Magnetic moments of AuBiCr2O6 (R3)

The starting structure is that of InSbNi2O6 (R3), with Ni replaced by Cr, In replaced by Au, and Sb replaced by Bi.

VASP relaxed the atoms and the lattice in PBE+U, with PBE PAW potentials (O, Cr_pv, Au, Bi), a 520 eV cutoff, Gaussian smearing of 0.05 eV, U = 3.7 eV on Cr d and 5×5×5 k-points along the computed cell's own vectors. r2SCAN was run once at that geometry, with no U, from the same starting spins. Its potential for Cr has the 3p shell in the core. The spins are collinear and spin–orbit coupling is left out, so no moment has an orbital part. An atom's moment is the part within a sphere round it, so the atoms' moments needn't add up to the cell's. In a test, such moments on V to Ni lay typically 0.2 to 0.4 μB from measured ordered moments. In a test, a search of spin orders like the one below ended with antiparallel spins for three in four known antiferromagnets, and with parallel ones for seven in eight ferromagnets.

Computing times, on virtual CPUs of a shared Intel Xeon server
Method | k-points | Work | Runs | Total CPU time
PBE+U (VASP) | 5×5×5 | 1 cell of 10 atoms, relaxed | 5 | 76 min
r2SCAN (VASP) | 5×5×5 | 1 cell of 10 atoms, fixed geometry | 1 | 10 min
A total includes any relaxation, mostly from another method's geometry, and further runs for band edges, spin states, other properties or references, whose cells and meshes can differ.

The PBE+U formation energy is against the pure elements, each relaxed by the same method but with no U on Cr. It includes the fitted corrections of Wang et al. (2021) that the Materials Project uses: −0.687 eV for each O and −1.999 eV for each Cr. In a test on known compounds, such values lay typically 0.05 eV per atom from measured enthalpies, and over 0.18 in one case of ten. It doesn't show whether the crystal is stable against other compounds.

Net spin moment of the 10-atom cell: PBE+U gives 4.00 μB, r2SCAN gives 4.00 μB
Formation energy: PBE+U gives −1.538 eV/atom
Volume: PBE+U gives 12.15 Å³ per atom

In PBE+U the state given has antiparallel spins that don't cancel, and a gap at the computed k-points. Its spins started with sizes of 4 μB on Cr. The crystal was first relaxed from a start with parallel spins, and two other patterns of signs were then tried at that geometry. The first state is the one given. The nearest other had antiparallel spins that don't cancel, with a net moment of 2.00 μB for this cell, and lay 37 meV per atom of Cr above it. An order that wasn't tried may lie lower. The relaxation kept the symmetry of the atoms and their starting spins. Any distortions of under 0.02 Å were then averaged out.

The crystal is trigonal, R3 (No. 146, hexagonal axes), with a = 5.488 Å, c = 13.970 Å. These and the sites are of the conventional cell, and the computed one has 10 atoms.

Element | Site | Position | Spin moment in PBE+U (μB) | Spin moment in r2SCAN (μB)
O | 9b | 0.0821, 0.3230, 0.0908 | −0.23 | −0.21
O | 9b | 0.0171, 0.6102, 0.2605 | −0.16 | −0.13
Cr | 3a | 0, 0, 0.9961 | 2.90 | 2.81
Cr | 3a | 0, 0, 0.5005 | 2.92 | 2.83
Au | 3a | 0, 0, 0.2051 | −0.70 | −0.70
Bi | 3a | 0, 0, 0.7210 | 0.02 | 0.03